Relaxed structures: Ge

Films of Ge with (311) faces were cut to different thicknesses. Hydrogen caps every broken bond. The in-plane lattice was held at the bulk's, and all atoms relaxed.

The (311) surface of Ge (Fd-3m), 3.5 Å film, hydrogen-capped, relaxed in PBE (GPAW):
10
Lattice="4.0768 0 0 -2.0384 6.7607 0 0 0 17.0197" pbc="T T F"
H 0 0.492 6.534
H -1.224 4.059 6.606
H 1.224 4.059 6.606
Ge 0 3.664 7.469
Ge 0 1.251 7.903
Ge 2.038 0.592 9.117
Ge 0 4.94 9.55
H -1.224 4.546 10.414
H 1.224 4.546 10.414
H 2.038 1.352 10.485

The (311) surface of Ge (Fd-3m), 5.2 Å film, hydrogen-capped, relaxed in PBE (GPAW):
12
Lattice="4.0768 0 0 -2.0384 6.7607 0 0 0 18.7585" pbc="T T F"
H 0 0.478 6.546
H 1.229 4.06 6.61
H 2.848 4.06 6.61
Ge 0 3.672 7.473
Ge 0 1.247 7.913
Ge 2.038 0.607 9.166
Ge 0 4.924 9.592
Ge 2.038 4.284 10.846
Ge 2.038 1.86 11.285
H 0.809 1.471 12.149
H 3.268 1.471 12.149
H 2.038 5.054 12.213

The (311) surface of Ge (Fd-3m), 7.0 Å film, hydrogen-capped, relaxed in PBE (GPAW):
14
Lattice="4.0768 0 0 -2.0384 6.7607 0 0 0 20.4972" pbc="T T F"
H 0 0.476 6.547
H 1.23 4.065 6.615
H 2.847 4.065 6.615
Ge 0 3.669 7.476
Ge 0 1.245 7.916
Ge 2.038 0.611 9.175
Ge 0 4.919 9.604
Ge 2.038 4.3 10.894
Ge 2.038 1.847 11.322
Ge 0 1.214 12.581
Ge 2.038 5.55 13.021
H -0.808 5.154 13.882
H 0.808 5.154 13.882
H 0 1.983 13.95

The (311) surface of Ge (Fd-3m), 8.7 Å film, hydrogen-capped, relaxed in PBE (GPAW):
16
Lattice="4.0768 0 0 -2.0384 6.7607 0 0 0 22.236" pbc="T T F"
H 0 0.472 6.552
H 1.231 4.063 6.616
H 2.846 4.063 6.616
Ge 0 3.668 7.476
Ge 0 1.244 7.919
Ge 2.038 0.608 9.179
Ge 0 4.916 9.608
Ge 2.038 4.304 10.902
Ge 2.038 1.843 11.334
Ge 0 1.23 12.628
Ge 2.038 5.538 13.057
Ge 0 4.902 14.317
Ge 0 2.478 14.76
H 1.231 2.083 15.62
H 2.846 2.083 15.62
H 0 5.674 15.684
